Orthorhombic Ti4O7Te from first principles

Ti4O7Te was modelled from Zr4O7S (Pmm2; itself made from ZrO2 by substitution) by replacing S by Te, then replacing Zr by Ti.

Method
The geometry is from PBEsol (420 eV cutoff) under symmetry constraints. Single-point runs followed with the hybrid HSEsol. Values from the machine-learned potential MACE-MPA-0 follow a separate relaxation.

Computing times, on virtual CPUs of a shared Intel Xeon (Granite Rapids) server
Method | k-points | One run
PBEsol | 8×9×3 | 2.2 min on 1 CPU
r2SCAN | 8×9×3 | 1.9 min on 1 CPU
HSEsol | 5×5×1 | 4.5 min on 1 CPU
MACE-MPA-0 | n/a | under 1 s on 1 CPU
One run is the wall time to compute the 12-atom cell from scratch, at fixed geometry with those k-points, plus any analysis of its bands, orbitals and charges, which differs between methods.

The cell's proportions changed by 32% as it relaxed. Spin-orbit coupling is left out of the properties listed below, though the crystal holds Te.

Structure
{"space_group": "Pmm2 (No. 25)", "abc_angstrom": [3.001, 3.759, 14.524], "angles": [90, 90, 90], "sites": [["O", "1c", 0.5, 0, 0.81], ["O", "1c", 0.5, 0, 0.562], ["O", "1b", 0, 0.5, 0.6998], ["O", "1b", 0, 0.5, 0.8796], ["O", "1c", 0.5, 0, 0.3822], ["O", "1c", 0.5, 0, 0.9898], ["O", "1b", 0, 0.5, 0.4516], ["Te", "1b", 0, 0.5, 0.195], ["Ti", "1a", 0, 0, 0.9189], ["Ti", "1d", 0.5, 0.5, 0.77], ["Ti", "1a", 0, 0, 0.4915], ["Ti", "1d", 0.5, 0.5, 0.3495]]}

Stability
At 0 K, MACE-MPA-0 finds a vibration that is very soft or unstable.

Properties
Method | Band gap (eV) | Formation energy (eV/atom) | Volume per atom (Å³) | Bulk modulus (GPa)
PBEsol | 0.11 | −2.768 | 13.65 | n/a
HSEsol | 0.39 | n/a | n/a | n/a
MACE-MPA-0 | n/a | −2.844 | 14.10 | 63